Relaxed structures: KPbCoH6

In KPbCoH6, every K atom was replaced by Li, Na or Cs. Each began in the structure of KPbCoH6, and the atoms and the lattice relaxed within its symmetry.

KPbCoH6 (Cm), relaxed in r2SCAN (VASP):
{"group": "Cm", "cell": {"a": 8.559, "b": 4.94, "c": 5.179, "beta": 90.01}, "sites": [["Co", "2a", 0.1666, 0.5, 0.6359], ["H", "2a", 0.0239, 0.5, 0.8215], ["H", "2a", 0.313, 0.5, 0.4683], ["H", "4b", 0.0927, 0.279, 0.4707], ["H", "4b", 0.2386, 0.2854, 0.8203], ["K", "2a", 0.0004, 0, 0.0163], ["Pb", "2a", 0.3334, 0, 0.4867]]}

LiPbCoH6 (P3m1), relaxed in r2SCAN (VASP):
{"group": "P3m1", "cell": {"a": 4.569, "c": 4.838}, "sites": [["Co", "1c", "2/3", "1/3", 0.3216], ["H", "3d", 0.3387, 0.1693, 0.4908], ["H", "3d", 0.519, 0.0379, 0.1241], ["Li", "1a", 0, 0, 0.1964], ["Pb", "1b", "1/3", "2/3", 0.6267]]}

NaPbCoH6 (Cm), relaxed in r2SCAN (VASP):
{"group": "Cm", "cell": {"a": 8.284, "b": 4.778, "c": 4.767, "beta": 90.61}, "sites": [["Co", "2a", 0.1664, 0.5, 0.6607], ["H", "2a", 0.0235, 0.5, 0.8613], ["H", "2a", 0.321, 0.5, 0.4859], ["H", "4b", 0.0885, 0.2668, 0.4834], ["H", "4b", 0.239, 0.2847, 0.8631], ["Na", "2a", 0.0015, 0, 0.8923], ["Pb", "2a", 0.3326, 0, 0.4171]]}

CsPbCoH6 (Cm), relaxed in r2SCAN (VASP):
{"group": "Cm", "cell": {"a": 8.629, "b": 4.982, "c": 6.057, "beta": 90.03}, "sites": [["Co", "2a", 0.1666, 0.5, 0.3713], ["Cs", "2a", 0.0001, 0, 0.9475], ["H", "2a", 0.0231, 0.5, 0.2131], ["H", "2a", 0.3099, 0.5, 0.5163], ["H", "4b", 0.0946, 0.2841, 0.5149], ["H", "4b", 0.2388, 0.2844, 0.2138], ["Pb", "2a", 0.3336, 0, 0.4837]]}
